Computed properties of ZrTi3Ta2Ge4 (Amm2)

This crystal was derived from Ti2TaGe2 (P4/mbm) by replacing 25% of the Ti by Zr in an ordered pattern.

Structure relaxed by r2SCAN in our DFT code. Also run on that structure: AM05 (VASP). Relaxed separately: PBEsol (our DFT code) and the machine-learned potential PET-OMat-S.

Computing times, on virtual CPUs of a shared AMD EPYC server
Method | k-points | One run
r2SCAN (our DFT code) | 5×5×10 | 1.7 min on 1 CPU
PBEsol (our DFT code) | 5×5×10 | 88 s on 1 CPU
AM05 (VASP) | 5×5×10 | not given
MS2 (GPAW) | 5×5×10 | not given
PET-OMat-S | n/a | under 1 s on 1 CPU
One run is the wall time to compute the 10-atom cell from scratch, at fixed geometry with those k-points, plus any analysis of its bands, orbitals and charges, which differs between methods.

The density of states is a broadened average over interpolated bands, and can be 20% or more from the value at the Fermi level itself.

The crystal is orthorhombic (Amm2). Its primitive cell in extended XYZ format, in Å:
10
Lattice="6.8435 0.0328 0 0.0328 6.8435 0 0 0 3.5561" pbc="T T T"
Zr 1.197 4.602 0
Ti 5.675 2.269 0
Ti 2.277 1.186 0
Ti 4.624 5.715 0
Ge 2.609 6.014 1.778
Ge 4.337 0.932 1.778
Ge 0.894 2.469 1.778
Ge 5.907 4.333 1.778
Ta 6.862 6.875 1.778
Ta 3.437 3.424 1.778

Property | r2SCAN | PBEsol | PET-OMat-S | AM05
Formation energy (eV/atom) | −0.669 | −0.689 | −0.619 | n/a
Volume per atom (Å³) | 16.65 | 16.29 | 16.89 | n/a
Bulk modulus (GPa) | 160 | 163 | 147 | n/a
Density of states within 0.4 eV of E_F (states/eV per atom) | 0.46 | 0.50 | n/a | 0.51
Shear modulus (GPa) | 95 | 98 | 89 | n/a
Debye temperature from elasticity (K) | 425 | 430 | 411 | n/a

It has no band gap in r2SCAN, and the states at the Fermi level are mainly Ti d and Ta d.

At 0 K, PBEsol finds no imaginary vibration at the zone centre. Its r2SCAN energy of mixing from Ti2TaGe2 and Zr2TaGe2 in the P4/mbm structure is +19 meV/atom.